Relaxed structures from a DFT study of F on O's site in Nb2O5 (C2/c)

They can include metastable forms and reference structures, such as a clean host or a free molecule. Learned potentials proposed many of the starting structures, and made any amorphous part.

A periodic cell (FNb20O49, charge +1), relaxed in r2SCAN:
70
Lattice="6.3972 -7.3394 0.0298 -7.8231 -2.4465 5.3619 -4.9713 -7.3394 -5.4214" pbc="T T T"
Nb -0.858 -13.425 -4.069
F -5.33 -6.927 -4.08
Nb -3.409 -6.083 -4.052
Nb -3.595 -10.983 -4.039
O -1.722 -15.041 -3.409
O -1.737 -10.147 -3.392
O 2.078 -12.004 -2.873
O -4.274 -9.485 -2.899
O -7.103 -10.061 -2.555
O -0.717 -12.514 -2.515
O -0.717 -7.609 -2.526
O -3.224 -11.859 -2.027
O 3.163 -9.454 -2.011
O -3.231 -6.98 -2.009
Nb -4.238 -13.398 -1.394
O -6.034 -12.7 -1.37
Nb 2.144 -10.981 -1.35
Nb -1.428 -10.928 -1.36
O 0.364 -10.24 -1.356
Nb -7.824 -8.525 -1.39
O -6.039 -7.776 -1.391
Nb 2.138 -6.094 -1.375
Nb -4.264 -8.491 -1.344
Nb -1.415 -6.098 -1.32
O 0.36 -5.351 -1.346
O -2.45 -14.317 -0.714
O -8.853 -11.882 -0.723
O -2.443 -9.414 -0.701
O 3.945 -6.984 -0.681
O -2.451 -4.548 -0.717
O -4.959 -14.974 -0.222
O -4.97 -10.068 -0.22
O 1.432 -7.617 -0.181
O -4.972 -5.178 -0.199
O 1.417 -2.723 -0.179
O -7.834 -9.509 0.143
O -7.768 -14.433 0.158
O -1.409 -11.94 0.174
O -1.406 -7.064 0.212
O -1.43 -2.175 0.175
O -10.364 -10.148 0.646
O -3.943 -12.605 0.659
O -3.941 -7.708 0.678
O 2.442 -5.25 0.736
O -3.951 -2.821 0.664
O -6.757 -11.792 1.31
Nb -8.532 -11.059 1.31
Nb -4.967 -11.067 1.304
O -0.357 -9.347 1.343
Nb 1.42 -8.616 1.345
O -6.743 -6.901 1.315
Nb -4.957 -6.154 1.336
Nb -8.491 -6.111 1.277
Nb -2.157 -3.716 1.34
Nb -2.145 -8.617 1.364
O -0.366 -4.449 1.351
O -9.557 -7.701 1.93
O -3.173 -10.157 1.99
O -3.165 -5.26 2.008
O -5.702 -9.525 2.464
O 0.725 -7.068 2.511
O -5.693 -4.626 2.501
O -8.527 -5.171 2.831
O -2.133 -7.621 2.884
O -4.652 -6.993 3.387
O -4.657 -2.085 3.358
Nb -2.863 -10.974 4.036
Nb -5.681 -3.616 4.017
O -1.079 -10.25 4.058
Nb -2.848 -6.08 4.053

A periodic cell (FNb20O49, charge +1), relaxed in r2SCAN:
70
Lattice="6.3972 -7.3394 0.0298 -7.8231 -2.4465 5.3619 -4.9713 -7.3394 -5.4214" pbc="T T T"
Nb -3.532 -11.047 -4.083
O -5.324 -6.885 -4.089
Nb -3.546 -6.148 -4.075
Nb -0.712 -13.496 -4.048
O -1.742 -15.04 -3.413
O -1.733 -10.139 -3.406
O -4.261 -9.508 -2.924
O 2.15 -11.968 -2.841
O -7.102 -10.051 -2.562
O -0.702 -12.502 -2.524
O -0.704 -7.609 -2.523
O -3.219 -11.871 -2.034
O 3.161 -9.411 -2.021
O -3.222 -6.977 -2.034
Nb -4.223 -13.416 -1.389
O -6.013 -12.66 -1.357
Nb -1.415 -10.963 -1.355
Nb 2.202 -10.909 -1.356
Nb -7.802 -8.512 -1.387
Nb -4.243 -8.518 -1.4
O -6.026 -7.779 -1.392
Nb -1.431 -6.084 -1.359
O 0.383 -10.278 -1.321
Nb 2.104 -6.147 -1.295
O 0.356 -5.341 -1.347
O -2.444 -14.312 -0.713
O -8.84 -11.877 -0.748
O -2.447 -9.416 -0.702
O 3.95 -6.974 -0.682
O -2.49 -4.556 -0.689
O -4.969 -14.936 -0.206
O -4.976 -10.05 -0.233
O 1.411 -7.658 -0.188
F -5.012 -5.221 -0.203
O 1.433 -2.727 -0.198
O -7.817 -14.401 0.14
O -7.81 -9.506 0.138
O -1.418 -11.949 0.177
O -1.425 -7.065 0.176
O -1.448 -2.179 0.153
O -10.337 -10.135 0.631
O -3.935 -12.58 0.672
O -3.963 -7.683 0.672
O 2.453 -5.261 0.69
O -3.967 -2.844 0.671
O -6.75 -11.77 1.318
Nb -8.54 -11.046 1.306
Nb -4.973 -11.029 1.296
Nb -2.132 -8.61 1.337
O -6.736 -6.865 1.281
Nb -8.569 -6.136 1.309
O -0.349 -4.438 1.336
Nb -2.135 -3.722 1.345
O -0.355 -9.339 1.361
Nb 1.434 -8.633 1.379
Nb -4.971 -6.271 1.516
O -3.17 -10.136 1.992
O -9.552 -7.686 1.963
O -3.168 -5.254 1.996
O -5.692 -9.505 2.487
O 0.704 -7.072 2.507
O -5.689 -4.592 2.462
O -8.532 -5.155 2.84
O -2.151 -7.601 2.862
O -4.686 -6.983 3.351
O -4.649 -2.083 3.359
Nb -2.821 -10.943 4.038
Nb -2.797 -6.056 4.047
Nb -5.662 -3.623 4.017
O -1.051 -10.221 4.055

A periodic cell (FNb20O49, atomic moments summing to 0.9 μB), relaxed in r2SCAN:
70
Lattice="6.3972 -7.3394 0.0298 -7.8231 -2.4465 5.3619 -4.9713 -7.3394 -5.4214" pbc="T T T"
Nb -0.708 -13.498 -4.053
Nb -3.535 -11.049 -4.088
O -5.324 -6.891 -4.076
Nb -3.542 -6.146 -4.073
O -1.736 -15.041 -3.408
O -1.737 -10.144 -3.405
O -4.263 -9.507 -2.933
O 2.137 -11.968 -2.84
O -7.102 -10.054 -2.56
O -0.705 -12.503 -2.523
O -0.7 -7.611 -2.526
O -3.225 -11.867 -2.039
O 3.168 -9.42 -2.023
O -3.229 -6.98 -2.034
Nb -4.22 -13.414 -1.384
O -6.009 -12.658 -1.367
Nb -1.416 -10.964 -1.36
Nb -7.8 -8.516 -1.389
Nb -4.244 -8.523 -1.401
O -6.028 -7.779 -1.387
Nb -1.43 -6.078 -1.373
Nb 2.197 -10.917 -1.349
O 0.381 -10.277 -1.321
Nb 2.104 -6.138 -1.301
O 0.355 -5.337 -1.335
O -2.449 -14.316 -0.712
O -8.843 -11.876 -0.745
O -2.45 -9.411 -0.702
O 3.953 -6.969 -0.674
O -2.488 -4.551 -0.687
O -4.975 -14.942 -0.211
O -4.973 -10.052 -0.238
O 1.419 -7.653 -0.187
F -5.009 -5.214 -0.196
O 1.433 -2.732 -0.206
O -7.808 -14.398 0.148
O -7.808 -9.504 0.142
O -1.425 -11.946 0.173
O -1.425 -7.063 0.169
O -1.451 -2.178 0.155
O -10.331 -10.135 0.629
O -3.946 -12.587 0.668
O -3.966 -7.686 0.662
O 2.455 -5.261 0.694
O -3.966 -2.844 0.67
O -6.752 -11.765 1.313
Nb -8.54 -11.049 1.301
Nb -4.968 -11.023 1.301
Nb -2.132 -8.601 1.324
O -6.749 -6.864 1.292
Nb -8.565 -6.135 1.307
O -0.349 -4.436 1.335
Nb -2.138 -3.724 1.339
O -0.357 -9.332 1.359
Nb 1.435 -8.631 1.377
Nb -4.97 -6.281 1.53
O -3.173 -10.13 1.997
O -9.575 -7.693 1.97
O -3.169 -5.251 2.004
O -5.689 -9.511 2.481
O 0.706 -7.068 2.509
O -5.693 -4.594 2.46
O -8.526 -5.149 2.84
O -2.142 -7.594 2.859
O -4.65 -6.983 3.37
O -4.641 -2.081 3.356
Nb -2.83 -10.944 4.033
Nb -2.794 -6.06 4.046
Nb -5.661 -3.625 4.016
O -1.049 -10.235 4.06

A periodic cell (FNb20O49, charge +1), relaxed in r2SCAN:
70
Lattice="6.3972 -7.3394 0.0298 -7.8231 -2.4465 5.3619 -4.9713 -7.3394 -5.4214" pbc="T T T"
Nb -3.529 -11.045 -4.087
O -5.31 -6.876 -4.069
Nb -3.546 -6.102 -4.145
Nb -0.699 -13.495 -4.039
O -1.73 -15.03 -3.405
O -1.738 -10.125 -3.395
O 2.152 -11.976 -2.869
O -4.255 -9.507 -2.892
O -7.096 -10.049 -2.553
O -0.697 -12.493 -2.515
O -0.762 -7.579 -2.515
O -3.221 -11.856 -2.032
O 3.165 -9.434 -2.006
F -3.297 -6.993 -1.986
Nb -4.242 -13.386 -1.415
O -6.032 -12.671 -1.386
Nb -1.411 -10.965 -1.352
Nb -7.83 -8.515 -1.391
O -6.04 -7.776 -1.365
Nb 2.145 -10.995 -1.325
O 0.372 -10.238 -1.341
Nb -4.354 -8.705 -1.265
Nb 2.211 -6.087 -1.339
Nb -1.313 -6.021 -1.339
O 0.412 -5.296 -1.286
O -2.472 -14.319 -0.7
O -8.843 -11.86 -0.726
O -2.451 -9.418 -0.708
O 3.964 -6.977 -0.679
O -2.441 -4.545 -0.713
O -5.018 -14.961 -0.286
O -5.036 -10.157 -0.222
O 1.433 -7.617 -0.195
O -4.979 -5.181 -0.213
O 1.432 -2.707 -0.185
O -7.811 -14.397 0.143
O -7.82 -9.501 0.145
O -1.444 -11.958 0.179
O -1.426 -7.056 0.156
O -1.417 -2.172 0.162
O -10.35 -10.119 0.641
O -3.974 -12.621 0.684
O -3.955 -7.713 0.655
O 2.473 -5.244 0.707
O -3.935 -2.81 0.659
O -6.772 -11.776 1.347
Nb -8.568 -11.03 1.312
O -0.348 -9.326 1.336
Nb -2.134 -8.602 1.336
Nb 1.436 -8.603 1.337
O -6.755 -6.893 1.322
Nb -8.536 -6.173 1.301
Nb -4.965 -6.166 1.324
O -0.347 -4.425 1.348
Nb -2.138 -3.712 1.346
Nb -4.983 -11.127 1.404
O -3.174 -10.143 1.975
O -9.578 -7.719 1.987
O -3.165 -5.249 1.985
O -5.689 -9.51 2.485
O 0.719 -7.047 2.491
O -5.685 -4.622 2.48
O -8.534 -5.174 2.828
O -2.132 -7.599 2.856
O -4.641 -6.978 3.357
O -4.65 -2.078 3.357
Nb -2.824 -10.974 4.027
O -1.057 -10.232 4.034
Nb -2.841 -6.065 4.039
Nb -5.666 -3.625 4.003

A periodic cell (FNb48O119, charge +1), relaxed in r2SCAN:
168
Lattice="-12.7944 0 -0.0595 -3.5454 7.3394 -10.813 -3.5454 -7.3394 -10.813" pbc="T T T"
O -17.436 -0.354 -20.981
O -7.449 0.449 -20.28
O -10.263 -0.367 -19.639
O -12.787 0.281 -19.15
O -15.632 -0.281 -18.768
O -11.755 -2.088 -18.264
O -18.151 0.353 -18.284
Nb -9.953 -1.183 -17.586
Nb -6.385 -1.192 -17.586
O -8.168 -0.459 -17.589
Nb -16.348 1.249 -17.612
Nb -12.781 1.252 -17.61
O -14.569 1.985 -17.603
O -17.372 -2.081 -16.952
O -17.409 2.783 -16.951
O -10.981 0.358 -16.942
O -7.096 -2.723 -16.408
O -13.499 -0.286 -16.447
F -7.135 2.121 -16.397
O -9.944 -2.172 -16.053
O -16.347 0.27 -16.073
O -9.935 2.722 -16.05
O -12.465 -2.81 -15.562
O -12.466 2.087 -15.556
O -6.089 -0.348 -15.525
O -8.873 -4.437 -14.881
Nb -10.659 -3.715 -14.892
Nb -7.084 -3.723 -14.882
O -15.271 -1.998 -14.896
Nb -17.045 -1.28 -14.919
Nb -13.478 -1.272 -14.911
O -8.87 0.462 -14.909
Nb -10.702 1.205 -14.891
O -15.276 2.91 -14.918
Nb -17.067 3.624 -14.918
Nb -13.495 3.649 -14.909
Nb -7.103 1.053 -14.668
O -5.291 -2.806 -14.21
O -11.683 -0.364 -14.243
O -5.295 2.08 -14.199
O -11.682 4.536 -14.239
O -14.2 0.287 -13.76
O -7.818 2.746 -13.752
O -14.206 -4.616 -13.746
O -7.81 -2.173 -13.707
O -14.204 5.18 -13.75
O -17.055 -5.175 -13.387
O -10.655 -2.728 -13.355
O -17.08 -0.274 -13.389
O -17.056 4.618 -13.392
O -10.659 2.162 -13.348
O -13.176 -2.083 -12.862
O -13.167 2.819 -12.867
O -6.78 -4.532 -12.835
O -6.815 0.356 -12.843
O -6.782 5.258 -12.84
Nb -11.374 -6.073 -12.19
Nb -7.804 -6.078 -12.19
O -9.588 -5.349 -12.188
Nb -14.2 -3.632 -12.212
Nb -4.972 -3.64 -12.161
O -15.987 -2.903 -12.219
Nb -11.378 -1.192 -12.193
O -9.587 -0.46 -12.187
Nb -14.171 1.268 -12.224
Nb -4.928 1.281 -12.152
O -15.965 2.008 -12.2
Nb -11.375 3.728 -12.188
Nb -7.801 3.718 -12.196
O -9.584 4.441 -12.195
Nb -14.204 6.168 -12.212
Nb -4.979 6.162 -12.167
Nb -7.84 -1.269 -12.127
O -12.397 -4.528 -11.537
O -6 -2.092 -11.507
O -12.398 0.363 -11.546
O -6.003 2.797 -11.53
O -12.395 5.263 -11.539
O -14.931 -0.275 -11.083
O -14.914 4.62 -11.053
O -14.922 -5.159 -11.037
O -8.544 -2.757 -11.018
O -8.517 2.163 -11.042
O -8.521 7.058 -11.028
O -11.369 -7.057 -10.655
O -11.359 -2.169 -10.656
O -11.366 2.732 -10.66
O -4.973 -4.621 -10.628
O -4.97 0.273 -10.634
O -4.974 5.168 -10.64
O -13.886 -2.796 -10.17
O -13.884 2.084 -10.169
O -7.495 4.525 -10.153
O -7.496 -5.26 -10.134
O -7.491 -0.367 -10.139
Nb -14.916 -6.156 -9.508
Nb -5.688 -6.167 -9.465
O -10.305 -4.442 -9.477
Nb -12.097 -3.709 -9.494
Nb -8.521 -3.745 -9.452
O -3.897 -1.986 -9.461
Nb -5.687 -1.269 -9.463
Nb -14.913 -1.243 -9.545
O -10.296 0.462 -9.493
Nb -12.08 1.19 -9.495
Nb -8.51 1.189 -9.5
O -3.905 2.9 -9.473
Nb -14.911 3.623 -9.526
Nb -5.69 3.629 -9.472
O -10.305 5.35 -9.495
Nb -12.089 6.077 -9.497
Nb -8.515 6.069 -9.496
O -13.112 -5.249 -8.837
O -6.709 -2.813 -8.816
O -13.106 -0.358 -8.846
O -6.712 2.082 -8.825
O -13.113 4.535 -8.846
O -2.839 -4.627 -8.262
O -9.228 -2.166 -8.33
O -2.832 0.292 -8.315
O -9.233 2.727 -8.338
O -2.846 5.168 -8.303
O -12.091 -2.714 -7.965
O -12.078 2.169 -7.959
O -5.686 -5.177 -7.933
O -5.68 -0.281 -7.932
O -5.688 4.609 -7.939
O -14.614 -2.067 -7.495
O -14.602 2.812 -7.475
O -8.211 -4.533 -7.446
O -8.199 0.365 -7.45
Nb -6.387 -3.632 -6.77
Nb -2.774 -3.571 -6.772
Nb -12.766 -1.155 -6.806
Nb -9.202 -1.18 -6.796
O -10.995 -0.441 -6.784
Nb -6.399 1.269 -6.774
Nb -2.828 1.267 -6.773
O -4.612 1.992 -6.769
Nb -12.802 3.715 -6.801
Nb -9.229 3.708 -6.801
O -11.016 4.435 -6.796
O -4.598 -2.934 -6.736
O -13.817 0.368 -6.161
O -7.419 -2.085 -6.126
O -7.427 2.808 -6.125
O -9.947 -2.72 -5.636
O -3.542 -0.286 -5.613
O -9.946 2.168 -5.633
O -12.818 -2.175 -5.292
O -12.796 2.726 -5.27
O -6.397 0.282 -5.241
O -2.541 -2.835 -4.722
O -8.914 -0.36 -4.749
O -2.521 2.08 -4.722
O -5.329 -1.981 -4.075
Nb -7.116 -1.258 -4.074
Nb -3.546 -1.261 -4.074
O -11.726 0.455 -4.107
Nb -13.509 1.178 -4.11
Nb -9.938 1.183 -4.1
O -1.741 -0.365 -3.405
O -8.138 2.084 -3.426
O -4.262 0.284 -2.916
O -7.109 -0.277 -2.538
O -9.63 0.364 -2.05
O -12.442 -0.449 -1.411
O -2.456 0.363 -0.705

A periodic cell (FNb20O49, charge +1), relaxed in HSE06:
70
Lattice="6.3972 -7.3394 0.0298 -7.8231 -2.4465 5.3619 -4.9713 -7.3394 -5.4214" pbc="T T T"
Nb -0.728 -13.486 -4.066
Nb -3.519 -11.039 -4.067
O -5.324 -6.777 -4.088
Nb -3.531 -6.139 -4.063
O -1.736 -15.014 -3.409
O -1.727 -10.111 -3.401
O -4.224 -9.523 -2.854
O 2.183 -11.978 -2.785
O -0.739 -12.489 -2.594
O -7.141 -10.042 -2.631
O -0.744 -7.591 -2.587
O -3.223 -11.899 -2.037
O 3.154 -9.439 -2.026
O -3.234 -7.004 -2.035
Nb -4.201 -13.425 -1.374
O -6.011 -12.769 -1.362
Nb -1.425 -10.973 -1.369
Nb 2.211 -10.917 -1.353
Nb -7.817 -8.525 -1.403
Nb -4.229 -8.529 -1.382
O -6.027 -7.888 -1.388
Nb -1.454 -6.092 -1.371
O 0.382 -10.378 -1.324
Nb 2.12 -6.155 -1.283
O 0.352 -5.456 -1.343
O -2.436 -14.341 -0.708
O -8.832 -11.902 -0.743
O -2.44 -9.444 -0.694
O 3.954 -7.005 -0.678
O -2.489 -4.573 -0.691
O -4.938 -10.036 -0.16
O -4.93 -14.925 -0.141
O 1.45 -7.639 -0.124
F -4.975 -5.2 -0.131
O 1.471 -2.714 -0.129
O -7.853 -14.415 0.07
O -1.452 -11.965 0.108
O -7.846 -9.518 0.071
O -1.465 -7.077 0.11
O -1.481 -2.192 0.086
O -10.341 -10.109 0.629
O -3.936 -12.554 0.669
O -3.976 -7.65 0.68
O 2.446 -5.233 0.682
O -3.973 -2.814 0.66
O -6.751 -11.659 1.312
Nb -8.556 -11.034 1.295
Nb -4.957 -11.022 1.314
Nb -2.143 -8.601 1.325
O -6.725 -6.761 1.296
Nb -8.584 -6.126 1.294
O -0.353 -4.33 1.336
Nb -2.152 -3.714 1.326
O -0.352 -9.232 1.362
Nb 1.45 -8.621 1.388
Nb -4.963 -6.272 1.539
O -3.159 -10.107 1.996
O -9.544 -7.653 1.968
O -3.174 -5.232 1.996
O -5.651 -4.616 2.534
O -5.656 -9.521 2.556
O 0.745 -7.084 2.574
O -2.184 -7.585 2.795
O -8.564 -5.142 2.773
O -4.696 -7.003 3.332
O -4.658 -2.114 3.349
Nb -2.837 -10.953 4.024
Nb -2.808 -6.066 4.034
Nb -5.643 -3.634 4.036
O -1.05 -10.334 4.056

A periodic cell (FNb20O49, net moment 1 μB), relaxed in HSE06:
70
Lattice="6.3972 -7.3394 0.0298 -7.8231 -2.4465 5.3619 -4.9713 -7.3394 -5.4214" pbc="T T T"
Nb -0.714 -13.493 -4.075
Nb -3.523 -11.044 -4.064
O -5.322 -6.779 -4.067
Nb -3.514 -6.133 -4.059
O -1.731 -15.013 -3.403
O -1.727 -10.112 -3.401
O 2.169 -11.963 -2.801
O -4.221 -9.522 -2.843
O -0.746 -12.486 -2.601
O -7.136 -10.029 -2.624
O -0.739 -7.595 -2.588
O -3.233 -11.898 -2.04
O 3.144 -9.449 -2.017
O -3.233 -7.008 -2.03
Nb -4.213 -13.418 -1.367
O -6.018 -12.78 -1.367
Nb -1.425 -10.972 -1.376
Nb -7.817 -8.523 -1.403
Nb -4.229 -8.527 -1.369
O -6.03 -7.885 -1.377
Nb -1.449 -6.085 -1.379
Nb 2.19 -10.938 -1.346
O 0.372 -10.351 -1.337
Nb 2.128 -6.12 -1.31
O 0.349 -5.448 -1.343
O -2.446 -14.339 -0.707
O -8.83 -11.898 -0.733
O -2.435 -9.447 -0.705
O 3.962 -7.009 -0.67
O -2.489 -4.574 -0.689
O -4.937 -10.038 -0.158
F -5.016 -5.194 -0.228
O -4.935 -14.942 -0.149
O 1.466 -7.624 -0.112
O 1.471 -2.712 -0.121
O -7.838 -14.412 0.084
O -1.467 -11.96 0.1
O -7.851 -9.514 0.074
O -1.449 -7.08 0.099
O -1.475 -2.192 0.085
O -10.339 -10.114 0.636
O -3.97 -12.555 0.66
O -3.93 -7.667 0.662
O 2.441 -5.231 0.693
O -3.972 -2.814 0.666
O -6.756 -11.665 1.301
Nb -8.553 -11.038 1.294
Nb -4.954 -11.036 1.314
Nb -2.14 -8.598 1.323
O -6.798 -6.776 1.338
Nb -8.542 -6.146 1.292
O -0.35 -4.331 1.335
Nb -2.153 -3.714 1.334
O -0.344 -9.234 1.353
Nb 1.454 -8.611 1.381
Nb -4.934 -6.264 1.516
O -3.159 -10.105 1.989
O -9.577 -7.678 1.978
O -3.121 -5.215 2.011
O -5.655 -9.536 2.559
O 0.749 -7.082 2.581
O -5.645 -4.625 2.556
O -2.163 -7.589 2.795
O -8.571 -5.123 2.768
O -4.646 -7.037 3.407
O -4.656 -2.112 3.356
Nb -2.838 -10.968 4.015
Nb -2.83 -6.071 4.033
Nb -5.652 -3.63 4.035
O -1.053 -10.327 4.06

A periodic cell (FNb20O49, charge +1), relaxed in DD-RSH-CAM:
70
Lattice="6.3972 -7.3394 0.0298 -7.8231 -2.4465 5.3619 -4.9713 -7.3394 -5.4214" pbc="T T T"
Nb -0.731 -13.479 -4.076
Nb -3.517 -11.033 -4.059
O -5.325 -6.736 -4.089
Nb -3.529 -6.133 -4.057
O -1.734 -15.001 -3.404
O -1.724 -10.1 -3.395
O 2.197 -11.983 -2.768
O -4.208 -9.531 -2.828
O -7.158 -10.035 -2.656
O -0.755 -12.477 -2.619
O -0.763 -7.582 -2.61
O -3.224 -11.91 -2.043
O 3.15 -9.453 -2.031
O -3.236 -7.014 -2.04
Nb -4.194 -13.432 -1.367
O -6.009 -12.805 -1.364
Nb -1.427 -10.979 -1.377
Nb -7.821 -8.533 -1.414
Nb -4.225 -8.537 -1.372
O -6.028 -7.929 -1.389
Nb -1.463 -6.099 -1.378
Nb 2.213 -10.927 -1.344
O 0.382 -10.41 -1.326
Nb 2.117 -6.162 -1.273
O 0.348 -5.502 -1.339
O -2.433 -14.35 -0.703
O -8.829 -11.909 -0.737
O -2.437 -9.454 -0.687
O 3.953 -7.018 -0.672
O -2.486 -4.579 -0.689
O -4.913 -14.918 -0.12
O -4.919 -10.029 -0.135
O 1.466 -7.63 -0.101
F -4.952 -5.181 -0.107
O 1.488 -2.704 -0.103
O -7.871 -14.423 0.039
O -7.864 -9.525 0.047
O -1.466 -11.975 0.084
O -1.486 -7.086 0.089
O -1.495 -2.2 0.065
O -10.343 -10.099 0.623
O -3.936 -12.546 0.666
O -3.981 -7.641 0.679
O 2.443 -5.222 0.675
O -3.974 -2.799 0.653
O -6.75 -11.621 1.309
Nb -8.56 -11.027 1.287
Nb -4.953 -11.018 1.324
Nb -2.145 -8.595 1.321
O -6.721 -6.728 1.306
Nb -8.588 -6.12 1.288
O -0.354 -4.291 1.336
Nb -2.16 -3.709 1.315
O -0.351 -9.193 1.364
Nb 1.456 -8.617 1.396
Nb -4.957 -6.269 1.547
O -3.156 -10.097 2.003
O -9.544 -7.641 1.971
O -3.17 -5.222 2
O -5.642 -9.533 2.582
O 0.764 -7.091 2.596
O -5.637 -4.627 2.563
O -2.197 -7.576 2.775
O -8.579 -5.134 2.751
O -4.701 -7.013 3.319
O -4.661 -2.123 3.343
Nb -2.839 -10.96 4.018
Nb -2.807 -6.064 4.019
Nb -5.638 -3.641 4.042
O -7.449 -3.034 4.029

A periodic cell (FNb20O49, net moment 1 μB), relaxed in DD-RSH-CAM:
70
Lattice="6.3972 -7.3394 0.0298 -7.8231 -2.4465 5.3619 -4.9713 -7.3394 -5.4214" pbc="T T T"
Nb -0.719 -13.487 -4.081
Nb -3.517 -11.037 -4.055
O -5.321 -6.738 -4.067
Nb -3.509 -6.127 -4.052
O -1.729 -15.001 -3.395
O -1.723 -10.102 -3.395
O 2.186 -11.97 -2.783
O -4.204 -9.531 -2.82
O -0.761 -12.478 -2.621
O -7.151 -10.018 -2.646
O -0.755 -7.587 -2.61
O -3.235 -11.91 -2.045
O 3.141 -9.457 -2.021
O -3.234 -7.018 -2.034
Nb -4.21 -13.425 -1.358
O -6.022 -12.825 -1.367
Nb -1.429 -10.979 -1.383
Nb -7.822 -8.529 -1.411
Nb -4.224 -8.535 -1.361
O -6.03 -7.925 -1.376
Nb -1.453 -6.093 -1.387
Nb 2.196 -10.941 -1.343
O 0.372 -10.389 -1.338
Nb 2.134 -6.129 -1.299
O 0.349 -5.492 -1.342
O -2.444 -14.349 -0.7
O -8.829 -11.908 -0.728
O -2.432 -9.458 -0.701
O 3.963 -7.02 -0.663
O -2.489 -4.585 -0.683
F -4.997 -5.179 -0.221
O -4.919 -14.935 -0.127
O -4.922 -10.029 -0.135
O 1.482 -7.617 -0.089
O 1.488 -2.703 -0.097
O -7.857 -14.423 0.063
O -1.483 -11.969 0.08
O -7.868 -9.522 0.051
O -1.464 -7.088 0.078
O -1.489 -2.199 0.062
O -10.339 -10.104 0.632
O -3.973 -12.54 0.652
O -3.923 -7.657 0.651
O 2.439 -5.221 0.689
O -3.974 -2.805 0.661
O -6.755 -11.625 1.302
Nb -8.557 -11.031 1.288
Nb -4.95 -11.03 1.322
Nb -2.145 -8.593 1.315
O -6.808 -6.734 1.345
Nb -8.548 -6.14 1.287
O -0.349 -4.291 1.335
Nb -2.157 -3.703 1.326
O -0.344 -9.194 1.352
Nb 1.458 -8.606 1.39
Nb -4.922 -6.251 1.51
O -3.158 -10.095 1.995
O -9.574 -7.667 1.983
O -3.111 -5.202 2.018
O -5.64 -9.542 2.581
O 0.764 -7.091 2.604
O -5.629 -4.633 2.578
O -8.592 -5.116 2.748
O -2.181 -7.582 2.773
O -4.657 -7.053 3.4
O -4.658 -2.123 3.35
Nb -2.842 -10.973 4.008
Nb -2.839 -6.082 4.026
Nb -5.648 -3.638 4.042
O -1.053 -10.367 4.059
